Relaxed structures: Cu3InO6

In Cu3InO6, one Cu atom in 9 (4-fold site) was replaced by Ni, Au or Hg. All runs used one cell of 30 atoms, in which the atoms and the lattice relaxed.

Cu3InO6 (C2/m), spin-polarized, relaxed in r2SCAN:
{"group": "C2/m", "cell": {"a": 6.862, "b": 9.666, "c": 3.137, "beta": 90.0}, "sites": [["Cu", "2a", 0, 0, 0], ["Cu", "4f", 0.25, 0.25, 0.5], ["In", "2b", 0, 0.5, 0], ["O", "4h", 0, 0.3471, 0.5], ["O", "8j", 0.1944, 0.1262, 0.9998]]}

Cu3InO6 (started in C2/m), spin-polarized, relaxed in PBEsol (doubtful):
{"group": "Cmmm", "cell": {"a": 6.802, "b": 9.588, "c": 3.17}, "sites": [["Cu", "2a", 0, 0, 0], ["Cu", "4f", 0.25, 0.25, 0.5], ["In", "2b", 0, 0.5, 0], ["O", "4j", 0, 0.3439, 0.5], ["O", "8p", 0.1963, 0.1281, 0]]}

Cu3InO6 (C2/m), spin-polarized, relaxed in HSE06:
{"group": "C2/m", "cell": {"a": 6.856, "b": 9.628, "c": 3.126, "beta": 90.01}, "sites": [["Cu", "2a", 0, 0, 0], ["Cu", "4f", 0.25, 0.25, 0.5], ["In", "2b", 0, 0.5, 0], ["O", "4h", 0, 0.3475, 0.5], ["O", "8j", 0.1934, 0.1265, 0.9998]]}

Cu3InO6 (C2/m), spin-polarized, relaxed in HISS:
{"group": "C2/m", "cell": {"a": 6.811, "b": 9.563, "c": 3.093, "beta": 90.0}, "sites": [["Cu", "2a", 0, 0, 0], ["Cu", "4f", 0.25, 0.25, 0.5], ["In", "2b", 0, 0.5, 0], ["O", "4h", 0, 0.347, 0.5], ["O", "8j", 0.1924, 0.1268, 0.9998]]}

Ni substituting for Cu (4-fold site) in Cu3InO6 (C2/m), 1 in 9, spin-polarized, relaxed in r2SCAN:
{"group": "C2/m", "cell": {"a": 9.281, "b": 9.649, "c": 7.524, "beta": 112.86}, "sites": [["Cu", "4e", 0.25, 0.25, 0], ["Cu", "4i", 0.1677, 0.5, 0.6676], ["Cu", "8j", 0.0828, 0.2494, 0.3325], ["In", "2b", 0, 0.5, 0], ["In", "4i", 0.1673, 0, 0.6659], ["Ni", "2a", 0, 0, 0], ["O", "4h", 0, 0.1533, 0.5], ["O", "8j", 0.0648, 0.1253, 0.8717], ["O", "8j", 0.1015, 0.3737, 0.7965], ["O", "8j", 0.1668, 0.3462, 0.1664], ["O", "8j", 0.2316, 0.3736, 0.5369]]}

Ni substituting for Cu (4-fold site) in Cu3InO6 (C2/m), 1 in 9, spin-polarized, relaxed in PBEsol (doubtful):
{"group": "C2/m", "cell": {"a": 9.278, "b": 9.586, "c": 7.483, "beta": 111.89}, "sites": [["Cu", "4e", 0.25, 0.25, 0], ["Cu", "4i", 0.168, 0.5, 0.6688], ["Cu", "8j", 0.0834, 0.2496, 0.3325], ["In", "2b", 0, 0.5, 0], ["In", "4i", 0.1666, 0, 0.6658], ["Ni", "2a", 0, 0, 0], ["O", "4h", 0, 0.1561, 0.5], ["O", "8j", 0.0642, 0.1257, 0.8706], ["O", "8j", 0.1011, 0.3714, 0.7982], ["O", "8j", 0.1674, 0.3436, 0.1665], ["O", "8j", 0.2326, 0.3722, 0.5361]]}

Au substituting for Cu (4-fold site) in Cu3InO6 (C2/m), 1 in 9, spin-polarized, relaxed in r2SCAN:
{"group": "C2/m", "cell": {"a": 9.371, "b": 9.733, "c": 7.643, "beta": 113.82}, "sites": [["Au", "2a", 0, 0, 0], ["Cu", "4e", 0.25, 0.25, 0], ["Cu", "4i", 0.1691, 0.5, 0.6679], ["Cu", "8j", 0.0817, 0.2522, 0.3359], ["In", "2b", 0, 0.5, 0], ["In", "4i", 0.1722, 0, 0.6571], ["O", "4h", 0, 0.153, 0.5], ["O", "8j", 0.07, 0.1314, 0.8602], ["O", "8j", 0.1037, 0.3757, 0.7956], ["O", "8j", 0.1638, 0.3471, 0.167], ["O", "8j", 0.2324, 0.3738, 0.5388]]}

Au substituting for Cu (4-fold site) in Cu3InO6 (C2/m), 1 in 9, spin-polarized, relaxed in PBEsol (doubtful):
{"group": "C2/m", "cell": {"a": 9.367, "b": 9.666, "c": 7.597, "beta": 112.93}, "sites": [["Au", "2a", 0, 0, 0], ["Cu", "4e", 0.25, 0.25, 0], ["Cu", "4i", 0.1712, 0.5, 0.6713], ["Cu", "8j", 0.0818, 0.2533, 0.3372], ["In", "2b", 0, 0.5, 0], ["In", "4i", 0.1725, 0, 0.6575], ["O", "4h", 0, 0.1557, 0.5], ["O", "8j", 0.0717, 0.1333, 0.8612], ["O", "8j", 0.1059, 0.3735, 0.7998], ["O", "8j", 0.163, 0.3436, 0.1694], ["O", "8j", 0.2329, 0.3726, 0.538]]}

Au substituting for Cu (4-fold site) in Cu3InO6 (C2/m), 1 in 9, spin-polarized, relaxed in HSE06:
{"group": "C2/m", "cell": {"a": 9.346, "b": 9.696, "c": 7.623, "beta": 113.81}, "sites": [["Au", "2a", 0, 0, 0], ["Cu", "4e", 0.25, 0.25, 0], ["Cu", "4i", 0.169, 0.5, 0.6679], ["Cu", "8j", 0.0814, 0.2519, 0.3355], ["In", "2b", 0, 0.5, 0], ["In", "4i", 0.1726, 0, 0.6565], ["O", "4h", 0, 0.1527, 0.5], ["O", "8j", 0.0692, 0.1318, 0.861], ["O", "8j", 0.1041, 0.3752, 0.7953], ["O", "8j", 0.1639, 0.3471, 0.1669], ["O", "8j", 0.2318, 0.3736, 0.5391]]}

Au substituting for Cu (4-fold site) in Cu3InO6 (C2/m), 1 in 9, spin-polarized, relaxed in HISS:
{"group": "C2/m", "cell": {"a": 9.272, "b": 9.63, "c": 7.575, "beta": 114.12}, "sites": [["Au", "2a", 0, 0, 0], ["Cu", "4e", 0.25, 0.25, 0], ["Cu", "4i", 0.169, 0.5, 0.668], ["Cu", "8j", 0.0812, 0.2519, 0.3353], ["In", "2b", 0, 0.5, 0], ["In", "4i", 0.173, 0, 0.6557], ["O", "4h", 0, 0.1529, 0.5], ["O", "8j", 0.0687, 0.1324, 0.8619], ["O", "8j", 0.1046, 0.3747, 0.7945], ["O", "8j", 0.164, 0.3468, 0.167], ["O", "8j", 0.2317, 0.3733, 0.54]]}

Hg substituting for Cu (4-fold site) in Cu3InO6 (C2/m), 1 in 9, spin-polarized, relaxed in r2SCAN:
{"group": "C2/m", "cell": {"a": 9.409, "b": 9.764, "c": 7.661, "beta": 113.59}, "sites": [["Cu", "4e", 0.25, 0.25, 0], ["Cu", "4i", 0.166, 0.5, 0.6659], ["Cu", "8j", 0.0824, 0.2536, 0.3377], ["Hg", "2a", 0, 0, 0], ["In", "2b", 0, 0.5, 0], ["In", "4i", 0.1746, 0, 0.6516], ["O", "4h", 0, 0.1523, 0.5], ["O", "8j", 0.0698, 0.1343, 0.8595], ["O", "8j", 0.1034, 0.3759, 0.7952], ["O", "8j", 0.1645, 0.3482, 0.1679], ["O", "8j", 0.2318, 0.3737, 0.5399]]}

Hg substituting for Cu (4-fold site) in Cu3InO6 (C2/m), 1 in 9, spin-polarized, relaxed in PBEsol (doubtful):
{"group": "C2/m", "cell": {"a": 9.404, "b": 9.704, "c": 7.643, "beta": 113.23}, "sites": [["Cu", "4e", 0.25, 0.25, 0], ["Cu", "4i", 0.1707, 0.5, 0.6706], ["Cu", "8j", 0.0811, 0.2549, 0.3388], ["Hg", "2a", 0, 0, 0], ["In", "2b", 0, 0.5, 0], ["In", "4i", 0.175, 0, 0.6525], ["O", "4h", 0, 0.1555, 0.5], ["O", "8j", 0.0721, 0.1379, 0.8588], ["O", "8j", 0.1079, 0.3743, 0.8009], ["O", "8j", 0.1621, 0.3452, 0.1713], ["O", "8j", 0.2325, 0.3724, 0.5395]]}

Hg substituting for Cu (4-fold site) in Cu3InO6 (C2/m), 1 in 9, spin-polarized, relaxed in HSE06:
{"group": "C2/m", "cell": {"a": 9.41, "b": 9.719, "c": 7.635, "beta": 113.19}, "sites": [["Cu", "4e", 0.25, 0.25, 0], ["Cu", "4i", 0.1608, 0.5, 0.6605], ["Cu", "8j", 0.085, 0.2539, 0.3386], ["Hg", "2a", 0, 0, 0], ["In", "2b", 0, 0.5, 0], ["In", "4i", 0.1739, 0, 0.6527], ["O", "4h", 0, 0.1519, 0.5], ["O", "8j", 0.0659, 0.1347, 0.8597], ["O", "8j", 0.0964, 0.3762, 0.7872], ["O", "8j", 0.1662, 0.349, 0.1666], ["O", "8j", 0.2316, 0.3735, 0.5392]]}

Hg substituting for Cu (4-fold site) in Cu3InO6 (C2/m), 1 in 9, spin-polarized, relaxed in HISS:
{"group": "C2/m", "cell": {"a": 9.35, "b": 9.646, "c": 7.587, "beta": 113.37}, "sites": [["Cu", "4e", 0.25, 0.25, 0], ["Cu", "4i", 0.1597, 0.5, 0.6587], ["Cu", "8j", 0.0857, 0.2539, 0.3389], ["Hg", "2a", 0, 0, 0], ["In", "2b", 0, 0.5, 0], ["In", "4i", 0.1738, 0, 0.6526], ["O", "4h", 0, 0.1521, 0.5], ["O", "8j", 0.0641, 0.1347, 0.8604], ["O", "8j", 0.0935, 0.3769, 0.783], ["O", "8j", 0.1664, 0.3492, 0.1668], ["O", "8j", 0.2317, 0.3729, 0.5399]]}
